Computed properties of SrGa4Se7 (C2/c)

SrGa4Se7 was built from SrGa4O7 (C2/c) by replacing O by Se.

How was it computed?
Structure relaxed by r2SCAN in our DFT code. Also run on that structure: the hybrid HSE06 (our DFT code). Relaxed separately: PBEsol (our DFT code).

Computing times, on virtual CPUs of a shared AMD EPYC server
Method | k-points | One run
r2SCAN (our DFT code) | 2×2×3 | 68 s on 2 CPUs
PBEsol (our DFT code) | 2×2×3 | 34 s on 2 CPUs
r2SCAN+D4 (our DFT code) | 2×2×3 | 35 s on 2 CPUs
RS-DDH (VASP) | 1×1×2 | not given
HSE06 (our DFT code) | 2×2×3 | 1.7 min on 4 CPUs
One run is the wall time to compute the 24-atom cell from scratch, at fixed geometry with those k-points, plus any analysis of its bands, orbitals and charges, which differs between methods. One run of RS-DDH (VASP) leaves out the run for its permittivity. Semilocal runs correct the energies, forces and stresses of HSE06 (our DFT code) for a coarse k-mesh, and a single run's time leaves them out.

The HSE06 k-mesh is coarse, which can put its gap about 0.05 eV off.

Where are the atoms?
data_SrGa4Se7
_symmetry_space_group_name_H-M 'C2/c'
_symmetry_Int_Tables_number 15
_cell_length_a 17.407
_cell_length_b 11.401
_cell_length_c 7.144
_cell_angle_alpha 90
_cell_angle_beta 106.38
_cell_angle_gamma 90
loop_
_atom_site_label
_atom_site_fract_x
_atom_site_fract_y
_atom_site_fract_z
Se1 0 0.4547 0.25
Se2 0.111 0.0496 0.0231
Se3 0.1306 0.7318 0.1028
Se4 0.1801 0.4001 0.1306
Ga1 0.3792 0.0603 0.2185
Ga2 0.3251 0.4093 0.225
Sr1 0 0.17 0.25

Sr has 7 Se at 3.09 to 3.42 Å; Ga has 4 Se at 2.37 to 2.49 Å.

What is known of its stability?
At 0 K, r2SCAN finds no imaginary vibration at the zone centre, though PBEsol finds a vibration that is very soft or unstable.

What does the calculation predict?
Property | r2SCAN | HSE06 | PBEsol
Band gap (eV) | 1.34 | 1.82 | 0.83
Formation energy (eV/atom) | −0.950 | n/a | −0.774
Volume per atom (Å³) | 28.34 | n/a | 27.65
Mean static permittivity | 11.2 | n/a | n/a
Bulk modulus (GPa) | n/a | n/a | 31
Harmonic-mean electron mass (m_e) | 0.228 | 0.218 | 0.184

In r2SCAN the gap is nearly direct; the valence edge is mainly Se p; the conduction edge is mainly Ga s, Se p and Se s. VdW-DF2 in the program VASP disagrees on the volume per atom, giving 31.21 Å³.